Relaxed structures: LiFePO4

The crystal structure of LiFePO4 was changed from Pnma to I-4 or Fdd2. The composition was held, and the atoms and the lattice relaxed within each structure's symmetry.

LiFePO4 (I-4), spin-polarized, relaxed in PBEsol (VASP):
{"group": "I-4", "cell": {"a": 4.309, "c": 8.994}, "sites": [["Fe", "2c", 0, 0.5, 0.25], ["Li", "2b", 0, 0, 0.5], ["O", "8g", 0.1882, 0.2287, 0.0986], ["P", "2a", 0, 0, 0]]}

LiFePO4 (Fdd2), spin-polarized, relaxed in PBEsol (VASP):
{"group": "Fdd2", "cell": {"a": 5.616, "b": 11.111, "c": 9.17}, "sites": [["Fe", "8a", 0, 0, 0.8088], ["Li", "8a", 0, 0, 0.4343], ["O", "16b", 0.0797, 0.178, 0.4794], ["O", "16b", 0.1085, 0.331, 0.2713], ["P", "8a", 0, 0, 0.1297]]}
